Relaxed structures: Ag3BiSe4

In Ag3BiSe4, every Se atom was replaced by S or Te. Each began in the structure of Ag3BiSe4, and the atoms and the lattice relaxed within its symmetry.

Ag3BiSe4 (I-42m), relaxed in r2SCAN+SOC (our DFT code):
{"group": "I-42m", "cell": {"a": 6.104, "c": 12.162}, "sites": [["Ag", "2a", 0, 0, 0], ["Ag", "4d", 0, 0.5, 0.25], ["Bi", "2b", 0, 0, 0.5], ["Se", "8i", 0.2433, 0.2433, 0.8708]]}

Ag3BiSe4 (I-42m), relaxed in TM (VASP):
{"group": "I-42m", "cell": {"a": 6.082, "c": 11.994}, "sites": [["Ag", "2a", 0, 0, 0], ["Ag", "4d", 0, 0.5, 0.25], ["Bi", "2b", 0, 0, 0.5], ["Se", "8i", 0.2418, 0.2418, 0.87]]}

Ag3BiSe4 (I-42m), relaxed in vdW-DF-cx (SIESTA):
{"group": "I-42m", "cell": {"a": 6.14, "c": 12.231}, "sites": [["Ag", "2a", 0, 0, 0], ["Ag", "4d", 0, 0.5, 0.25], ["Bi", "2b", 0, 0, 0.5], ["Se", "8i", 0.2397, 0.2397, 0.8694]]}

Ag3BiTe4 (I-42m), relaxed in PBEsol (our DFT code):
{"group": "I-42m", "cell": {"a": 6.42, "c": 12.69}, "sites": [["Ag", "2a", 0, 0, 0], ["Ag", "4d", 0, 0.5, 0.25], ["Bi", "2b", 0, 0, 0.5], ["Te", "8i", 0.2348, 0.2348, 0.8667]]}

Ag3BiTe4 (I-42m), relaxed in LDA (GPAW):
{"group": "I-42m", "cell": {"a": 6.331, "c": 12.518}, "sites": [["Ag", "2a", 0, 0, 0], ["Ag", "4d", 0, 0.5, 0.25], ["Bi", "2b", 0, 0, 0.5], ["Te", "8i", 0.2335, 0.2335, 0.8662]]}

Ag3BiTe4 (I-42m), relaxed in r2SCAN+SOC (our DFT code):
{"group": "I-42m", "cell": {"a": 6.5, "c": 12.92}, "sites": [["Ag", "2a", 0, 0, 0], ["Ag", "4d", 0, 0.5, 0.25], ["Bi", "2b", 0, 0, 0.5], ["Te", "8i", 0.2371, 0.2371, 0.8677]]}

Ag3BiTe4 (I-42m), relaxed in TM (VASP):
{"group": "I-42m", "cell": {"a": 6.448, "c": 12.674}, "sites": [["Ag", "2a", 0, 0, 0], ["Ag", "4d", 0, 0.5, 0.25], ["Bi", "2b", 0, 0, 0.5], ["Te", "8i", 0.2363, 0.2363, 0.8672]]}

Ag3BiTe4 (I-42m), relaxed in HSE06 (our DFT code):
{"group": "I-42m", "cell": {"a": 6.516, "c": 12.868}, "sites": [["Ag", "2a", 0, 0, 0], ["Ag", "4d", 0, 0.5, 0.25], ["Bi", "2b", 0, 0, 0.5], ["Te", "8i", 0.2455, 0.2455, 0.8701]]}

Ag3BiTe4 (I-42m), relaxed in vdW-DF-cx (SIESTA):
{"group": "I-42m", "cell": {"a": 6.513, "c": 12.909}, "sites": [["Ag", "2a", 0, 0, 0], ["Ag", "4d", 0, 0.5, 0.25], ["Bi", "2b", 0, 0, 0.5], ["Te", "8i", 0.2359, 0.2359, 0.8672]]}

Ag3BiS4 (I-42m), held on the lattice of Ag3BiSe4, relaxed in r2SCAN (our DFT code):
{"group": "I-42m", "cell": {"a": 6.106, "c": 12.152}, "sites": [["Ag", "2a", 0, 0, 0], ["Ag", "4d", 0, 0.5, 0.25], ["Bi", "2b", 0, 0, 0.5], ["S", "8i", 0.244, 0.244, 0.3758]]}

Ag3BiS4 (I-42m), held on the lattice of Ag3BiSe4, relaxed in PBEsol (our DFT code):
{"group": "I-42m", "cell": {"a": 6.043, "c": 11.965}, "sites": [["Ag", "2a", 0, 0, 0], ["Ag", "4d", 0, 0.5, 0.25], ["Bi", "2b", 0, 0, 0.5], ["S", "8i", 0.2449, 0.2449, 0.8718]]}

Ag3BiS4 (I-42m), held on the lattice of Ag3BiSe4, relaxed in r2SCAN+SOC (our DFT code):
{"group": "I-42m", "cell": {"a": 6.104, "c": 12.162}, "sites": [["Ag", "2a", 0, 0, 0], ["Ag", "4d", 0, 0.5, 0.25], ["Bi", "2b", 0, 0, 0.5], ["S", "8i", 0.2446, 0.2446, 0.3755]]}

Ag3BiS4 (I-42m), held on the lattice of Ag3BiSe4, relaxed in HSE06 (our DFT code):
{"group": "I-42m", "cell": {"a": 6.142, "c": 12.181}, "sites": [["Ag", "2a", 0, 0, 0], ["Ag", "4d", 0, 0.5, 0.25], ["Bi", "2b", 0, 0, 0.5], ["S", "8i", 0.235, 0.235, 0.379]]}
